Cubic K3LiI4 from first principles

This crystal was built from KI (Fm-3m) by replacing 25% of the K by Li in an ordered pattern.

Structure relaxed by PBEsol in the program VASP. Also run on that structure: the hybrid HSE06@PBE (GPAW) and rSCAN (GPAW). Relaxed separately: the machine-learned potential PET-OMAD-S.

Computing times, on virtual CPUs of a shared server
Method | k-points | One run
PBEsol (VASP) | 4×4×4 | not given
rSCAN (GPAW) | 4×4×4 | 4.4 min on 2 CPUs
HSE06@PBE (GPAW) | 2×2×2 | 58 s on 2 CPUs
PET-OMAD-S | n/a | under 1 s on 1 CPU
One run is the wall time to compute the 8-atom cell from scratch, at fixed geometry with those k-points, plus any analysis of its bands, orbitals and charges, which differs between methods.

A machine-learned potential finds that this structure, once disturbed, distorts and gains at least 53 meV per atom. Spin-orbit coupling is left out of the properties listed below, though the crystal holds I. The formation energy's elemental references include the I2 molecule.

The crystal is cubic (Pm-3m). Its primitive cell in extended XYZ format, in Å:
8
Lattice="0 0 -6.8225 0 -6.8225 0 -6.8225 0 0" pbc="T T T"
Li 0 0 0
K -3.411 -3.411 0
K -3.411 0 -3.411
K 0 -3.411 -3.411
I -3.411 -3.411 -3.411
I 0 0 -3.411
I 0 -3.411 0
I -3.411 0 0

K has 6 I at 3.41 Å; Li has 6 I at 3.41 Å.

Property | Method and value
Band gap (eV) | PBEsol gives 3.41, HSE06@PBE gives 4.33, rSCAN gives 4.11
Formation energy (eV/atom) | PBEsol gives −1.493, PET-OMAD-S gives −1.460
Volume per atom (Å³) | PBEsol gives 39.69, PET-OMAD-S gives 39.57
Bulk modulus (GPa) | PBEsol gives 14, PET-OMAD-S gives 14
Harmonic-mean electron mass (m_e) | PBEsol gives 0.368, rSCAN gives 0.382
Harmonic-mean hole mass (m_e) | PBEsol gives 0.89, rSCAN gives 0.95
Mean electronic permittivity | PBEsol gives 3.16

In PBEsol the gap is direct in this ordered cell; the valence edge is mainly I p. PBE in the program GPAW disagrees on the volume per atom, giving 42.48 Å³.

At 0 K, PBEsol finds it unstable, with imaginary vibration at the zone centre (down to 134i cm⁻¹).